Crystal record: Mn3Ni (P-4m2)

This crystal was derived from Mn3Rh (Pm-3m) by replacing Rh by Ni.

Structure relaxed by PBEsol in the program VASP. Relaxed separately: the machine-learned potential MACE-MPA-0.

Computing times, on virtual CPUs of a shared Intel Xeon server
Method | k-points | One run
PBEsol (VASP) | 11×11×6 | not given
MACE-MPA-0 | n/a | under 1 s on 1 CPU
PBEsol+DMFT (w2dynamics) | 18×18×18 | 15 min on 8 CPUs
One run is the wall time to compute the 8-atom cell from scratch, at fixed geometry with those k-points, plus any analysis of its bands, orbitals and charges, which differs between methods. DMFT's k-points and times are for primitive cells, which can have fewer atoms, and one run covers its bands and all the iterations of its loop.

The relaxed crystal lies within 0.1 Å of the higher symmetry Pm-3m. In a test of crystals so near a higher symmetry, about one in twenty had stopped over 1 meV per atom short of its minimum. The formation energy's elemental references include antiferromagnetic fcc Mn. The density of states is a broadened average over interpolated bands, and can be 20% or more from the value at the Fermi level itself. Bulk Mn3Ni was computed with one antiparallel order, which can lower its symmetry. At its relaxed geometry under PBEsol, the parallel order ends about 20 meV per magnetic atom higher, and no other order was tried.

The crystal is tetragonal (P-4m2). Its 8-atom cell in extended XYZ format, in Å:
8
Lattice="0 2.4531 2.4531 0 -2.4531 2.4531 6.9227 0 0" pbc="T T T"
Mn 1.746 -1.227 1.227
Mn 1.716 1.227 1.227
Mn 0 0 2.453
Mn 5.207 -1.227 1.227
Mn 5.177 1.227 1.227
Mn 3.461 0 2.453
Ni 0 0 0
Ni 3.461 0 0

At 0 K, MACE-MPA-0 finds no imaginary vibration in a supercell of 32 atoms.

Property | PBEsol | MACE-MPA-0
Formation energy (eV/atom) | −0.021 | −0.054
Volume per atom (Å³) | 10.41 | 11.34
Bulk modulus (GPa) | n/a | 116
Density of states within 0.4 eV of E_F (states/eV per atom) | 1.19 | n/a

It has no band gap in PBEsol, and the states at the Fermi level are mainly Mn d. Dynamical mean-field theory (PBEsol+DMFT in w2dynamics; U = 6 eV and J = 0.76 eV on Mn d; U = 8.5 eV and J = 0.93 eV on Ni d) describes the paramagnet at 600 K. Such results depend on U and J. The paramagnet is a Fermi liquid. It has a mass enhancement of 2.0 and unscreened d moments of up to 0.8 μB.